Relaxed structures: CuIn2

Films of CuIn2 with (010) faces were cut to different thicknesses. Each has the bulk's composition, and bare surfaces. Indices refer to the conventional cell of the ordered crystal (C2/m). On the hexagonal axes of the simpler crystal in which Cu and In aren't told apart, (010) is of the type {11-20}. The in-plane lattice was held at the bulk's, and all atoms relaxed.

CuIn2 (C2/m), relaxed in PBE (VASP):
{"group": "C2/m", "cell": {"a": 5.592, "b": 3.582, "c": 6.478, "beta": 92.05}, "sites": [["Cu", "2a", 0, 0, 0], ["In", "4i", 0.1411, 0.5, 0.705]]}

The (010) surface of CuIn2 (C2/m), 3.5 Å film, relaxed in PBE (VASP):
6
Lattice="6.4808 -0.0034 0 -0.1993 5.5882 0 0 0 14.772" pbc="T T F"
In 4.379 1.108 6.491
In 1.903 4.477 6.491
Cu -0.1 2.794 7.19
Cu 0 0 7.582
In 2.002 1.682 8.281
In 4.279 3.902 8.281

The (010) surface of CuIn2 (C2/m), 5.3 Å film, relaxed in PBE (VASP):
9
Lattice="6.4808 -0.0034 0 -0.1993 5.5882 0 0 0 16.544" pbc="T T F"
In 4.557 0.907 6.405
In 1.724 4.678 6.405
Cu -0.1 2.794 7.033
Cu 0 0 8.272
In 2.061 1.756 8.272
In 4.221 3.829 8.272
Cu -0.1 2.794 9.511
In 4.557 0.907 10.139
In 1.724 4.678 10.139

The (010) surface of CuIn2 (C2/m), 7.1 Å film, relaxed in PBE (VASP):
12
Lattice="6.4808 -0.0034 0 -0.1993 5.5882 0 0 0 18.316" pbc="T T F"
In 4.599 0.95 6.473
In 1.683 4.635 6.473
Cu -0.1 2.794 7.231
In 2.044 1.711 8.244
In 4.238 3.874 8.244
Cu 0 0 8.524
Cu -0.1 2.794 9.792
In 4.337 1.079 10.072
In 1.944 4.505 10.072
Cu 0 0 11.085
In 1.783 1.841 11.843
In 4.499 3.744 11.843

The (010) surface of CuIn2 (C2/m), 8.9 Å film, relaxed in PBE (VASP):
15
Lattice="6.4808 -0.0034 0 -0.1993 5.5882 0 0 0 20.088" pbc="T T F"
In 4.53 1.013 6.439
In 1.752 4.572 6.439
Cu -0.1 2.794 7.432
Cu 0 0 8.116
In 2.059 1.726 8.379
In 4.222 3.859 8.379
In 4.635 0.903 10.044
Cu -0.1 2.794 10.044
In 1.647 4.682 10.044
In 2.059 1.726 11.709
In 4.222 3.859 11.709
Cu 0 0 11.972
Cu -0.1 2.794 12.656
In 4.53 1.013 13.649
In 1.752 4.572 13.649
